Relaxed structures: In2Te3

Shear strain was applied to In2Te3 between [1-100] and [11-20]. The strain is the decrease of the right angle between them, in hundredths of a radian. Only the atoms relaxed in the strained cells.

In2Te3 (R-3m), +2.25% shear strain between [1-100] and [11-20], relaxed in r2SCAN+D3(BJ):
{"group": "P-1", "cell": {"a": 4.226, "b": 4.268, "c": 10.079, "alpha": 77.94, "beta": 77.98, "gamma": 60.97}, "sites": [["In", "2i", 0.4003, 0.3956, 0.8002], ["Te", "1a", 0, 0, 0], ["Te", "2i", 0.2156, 0.217, 0.3519]]}

In2Te3 (R-3m), +2.25% shear strain between [1-100] and [11-20], relaxed in rVV10:
{"group": "P-1", "cell": {"a": 4.344, "b": 4.387, "c": 9.992, "alpha": 77.49, "beta": 77.53, "gamma": 60.97}, "sites": [["In", "2i", 0.4015, 0.3979, 0.7963], ["Te", "1a", 0, 0, 0], ["Te", "2i", 0.2123, 0.2127, 0.3624]]}

In2Te3 (R-3m), +2.25% shear strain between [1-100] and [11-20], relaxed in HSE06+D3(BJ):
{"group": "P-1", "cell": {"a": 4.169, "b": 4.21, "c": 9.725, "alpha": 77.66, "beta": 77.71, "gamma": 60.97}, "sites": [["In", "2i", 0.4012, 0.3977, 0.7968], ["Te", "1a", 0, 0, 0], ["Te", "2i", 0.213, 0.213, 0.3604]]}

In2Te3 (R-3m), +4.5% shear strain between [1-100] and [11-20], relaxed in r2SCAN+D3(BJ):
{"group": "P-1", "cell": {"a": 4.185, "b": 4.269, "c": 10.074, "alpha": 78.09, "beta": 78.18, "gamma": 61.95}, "sites": [["In", "2i", 0.4014, 0.3909, 0.8001], ["Te", "1a", 0, 0, 0], ["Te", "2i", 0.2145, 0.2184, 0.3519]]}

In2Te3 (R-3m), +4.5% shear strain between [1-100] and [11-20], relaxed in rVV10:
{"group": "P-1", "cell": {"a": 4.301, "b": 4.388, "c": 9.986, "alpha": 77.64, "beta": 77.73, "gamma": 61.95}, "sites": [["In", "2i", 0.4022, 0.3944, 0.7962], ["Te", "1a", 0, 0, 0], ["Te", "2i", 0.2116, 0.213, 0.3623]]}

In2Te3 (R-3m), +4.5% shear strain between [1-100] and [11-20], relaxed in HSE06+D3(BJ):
{"group": "P-1", "cell": {"a": 4.128, "b": 4.211, "c": 9.72, "alpha": 77.82, "beta": 77.91, "gamma": 61.95}, "sites": [["In", "2i", 0.4017, 0.3943, 0.7967], ["Te", "1a", 0, 0, 0], ["Te", "2i", 0.2124, 0.2129, 0.3604]]}

In2Te3 (R-3m), +6.75% shear strain between [1-100] and [11-20], relaxed in r2SCAN+D3(BJ):
{"group": "P-1", "cell": {"a": 4.143, "b": 4.27, "c": 10.068, "alpha": 78.24, "beta": 78.37, "gamma": 62.93}, "sites": [["In", "2i", 0.4036, 0.3855, 0.7999], ["Te", "1a", 0, 0, 0], ["Te", "2i", 0.2127, 0.2199, 0.3518]]}

In2Te3 (R-3m), +6.75% shear strain between [1-100] and [11-20], relaxed in rVV10:
{"group": "P-1", "cell": {"a": 4.259, "b": 4.389, "c": 9.98, "alpha": 77.8, "beta": 77.94, "gamma": 62.93}, "sites": [["In", "2i", 0.4034, 0.3907, 0.7961], ["Te", "1a", 0, 0, 0], ["Te", "2i", 0.2105, 0.2134, 0.3623]]}

In2Te3 (R-3m), +6.75% shear strain between [1-100] and [11-20], relaxed in HSE06+D3(BJ):
{"group": "P-1", "cell": {"a": 4.088, "b": 4.213, "c": 9.714, "alpha": 77.97, "beta": 78.11, "gamma": 62.93}, "sites": [["In", "2i", 0.4031, 0.3908, 0.7965], ["Te", "1a", 0, 0, 0], ["Te", "2i", 0.2112, 0.2126, 0.3605]]}
